Relaxed structures: SrSiO3

Hydrostatic pressure was applied to SrSiO3. The atoms and the lattice relaxed at each pressure.

SrSiO3 (Pm-3m), relaxed in AM05 (VASP):
{"group": "Pm-3m", "cell": {"a": 3.659}, "sites": [["O", "3c", 0, 0.5, 0.5], ["Si", "1b", 0.5, 0.5, 0.5], ["Sr", "1a", 0, 0, 0]]}

SrSiO3 (Pm-3m), relaxed in r2SCAN+D4 (our DFT code):
{"group": "Pm-3m", "cell": {"a": 3.65}, "sites": [["O", "3c", 0, 0.5, 0.5], ["Si", "1b", 0.5, 0.5, 0.5], ["Sr", "1a", 0, 0, 0]]}

SrSiO3 (Pm-3m), relaxed in PBEsol+D3 (SIESTA):
{"group": "Pm-3m", "cell": {"a": 3.651}, "sites": [["O", "3c", 0, 0.5, 0.5], ["Si", "1b", 0.5, 0.5, 0.5], ["Sr", "1a", 0, 0, 0]]}

SrSiO3 (Pm-3m), at 5 GPa, relaxed in r2SCAN (our DFT code):
{"group": "Pm-3m", "cell": {"a": 3.632}, "sites": [["O", "3c", 0, 0.5, 0.5], ["Si", "1b", 0.5, 0.5, 0.5], ["Sr", "1a", 0, 0, 0]]}

SrSiO3 (Pm-3m), at 5 GPa, relaxed in PBEsol (our DFT code):
{"group": "Pm-3m", "cell": {"a": 3.626}, "sites": [["O", "3c", 0, 0.5, 0.5], ["Si", "1b", 0.5, 0.5, 0.5], ["Sr", "1a", 0, 0, 0]]}

SrSiO3 (Pm-3m), at 5 GPa, relaxed in SG4 (VASP):
{"group": "Pm-3m", "cell": {"a": 3.628}, "sites": [["O", "3c", 0, 0.5, 0.5], ["Si", "1b", 0.5, 0.5, 0.5], ["Sr", "1a", 0, 0, 0]]}

SrSiO3 (Pm-3m), at 5 GPa, relaxed in r2SCAN+D4 (our DFT code):
{"group": "Pm-3m", "cell": {"a": 3.625}, "sites": [["O", "3c", 0, 0.5, 0.5], ["Si", "1b", 0.5, 0.5, 0.5], ["Sr", "1a", 0, 0, 0]]}

SrSiO3 (Pm-3m), at 5 GPa, relaxed in HSE06 (VASP):
{"group": "Pm-3m", "cell": {"a": 3.627}, "sites": [["O", "3c", 0, 0.5, 0.5], ["Si", "1b", 0.5, 0.5, 0.5], ["Sr", "1a", 0, 0, 0]]}

SrSiO3 (Pm-3m), at 5 GPa, relaxed in PBEsol+D3 (SIESTA):
{"group": "Pm-3m", "cell": {"a": 3.625}, "sites": [["O", "3c", 0, 0.5, 0.5], ["Si", "1b", 0.5, 0.5, 0.5], ["Sr", "1a", 0, 0, 0]]}

SrSiO3 (Pm-3m), at 10 GPa, relaxed in r2SCAN (our DFT code):
{"group": "Pm-3m", "cell": {"a": 3.609}, "sites": [["O", "3c", 0, 0.5, 0.5], ["Si", "1b", 0.5, 0.5, 0.5], ["Sr", "1a", 0, 0, 0]]}

SrSiO3 (Pm-3m), at 10 GPa, relaxed in PBEsol (our DFT code):
{"group": "Pm-3m", "cell": {"a": 3.602}, "sites": [["O", "3c", 0, 0.5, 0.5], ["Si", "1b", 0.5, 0.5, 0.5], ["Sr", "1a", 0, 0, 0]]}

SrSiO3 (Pm-3m), at 10 GPa, relaxed in SG4 (VASP):
{"group": "Pm-3m", "cell": {"a": 3.604}, "sites": [["O", "3c", 0, 0.5, 0.5], ["Si", "1b", 0.5, 0.5, 0.5], ["Sr", "1a", 0, 0, 0]]}

SrSiO3 (Pm-3m), at 10 GPa, relaxed in r2SCAN+D4 (our DFT code):
{"group": "Pm-3m", "cell": {"a": 3.602}, "sites": [["O", "3c", 0, 0.5, 0.5], ["Si", "1b", 0.5, 0.5, 0.5], ["Sr", "1a", 0, 0, 0]]}

SrSiO3 (Pm-3m), at 10 GPa, relaxed in HSE06 (VASP):
{"group": "Pm-3m", "cell": {"a": 3.604}, "sites": [["O", "3c", 0, 0.5, 0.5], ["Si", "1b", 0.5, 0.5, 0.5], ["Sr", "1a", 0, 0, 0]]}

SrSiO3 (Pm-3m), at 10 GPa, relaxed in PBEsol+D3 (SIESTA):
{"group": "Pm-3m", "cell": {"a": 3.601}, "sites": [["O", "3c", 0, 0.5, 0.5], ["Si", "1b", 0.5, 0.5, 0.5], ["Sr", "1a", 0, 0, 0]]}

SrSiO3 (Pm-3m), at 15 GPa, relaxed in r2SCAN (our DFT code):
{"group": "Pm-3m", "cell": {"a": 3.588}, "sites": [["O", "3c", 0, 0.5, 0.5], ["Si", "1b", 0.5, 0.5, 0.5], ["Sr", "1a", 0, 0, 0]]}

SrSiO3 (Pm-3m), at 15 GPa, relaxed in PBEsol (our DFT code):
{"group": "Pm-3m", "cell": {"a": 3.58}, "sites": [["O", "3c", 0, 0.5, 0.5], ["Si", "1b", 0.5, 0.5, 0.5], ["Sr", "1a", 0, 0, 0]]}

SrSiO3 (Pm-3m), at 15 GPa, relaxed in SG4 (VASP):
{"group": "Pm-3m", "cell": {"a": 3.582}, "sites": [["O", "3c", 0, 0.5, 0.5], ["Si", "1b", 0.5, 0.5, 0.5], ["Sr", "1a", 0, 0, 0]]}

SrSiO3 (Pm-3m), at 15 GPa, relaxed in AM05 (VASP):
{"group": "Pm-3m", "cell": {"a": 3.586}, "sites": [["O", "3c", 0, 0.5, 0.5], ["Si", "1b", 0.5, 0.5, 0.5], ["Sr", "1a", 0, 0, 0]]}

SrSiO3 (Pm-3m), at 15 GPa, relaxed in r2SCAN+D4 (our DFT code):
{"group": "Pm-3m", "cell": {"a": 3.581}, "sites": [["O", "3c", 0, 0.5, 0.5], ["Si", "1b", 0.5, 0.5, 0.5], ["Sr", "1a", 0, 0, 0]]}

SrSiO3 (Pm-3m), at 15 GPa, relaxed in HSE06 (VASP):
{"group": "Pm-3m", "cell": {"a": 3.583}, "sites": [["O", "3c", 0, 0.5, 0.5], ["Si", "1b", 0.5, 0.5, 0.5], ["Sr", "1a", 0, 0, 0]]}

SrSiO3 (Pm-3m), at 15 GPa, relaxed in PBEsol+D3 (SIESTA):
{"group": "Pm-3m", "cell": {"a": 3.578}, "sites": [["O", "3c", 0, 0.5, 0.5], ["Si", "1b", 0.5, 0.5, 0.5], ["Sr", "1a", 0, 0, 0]]}
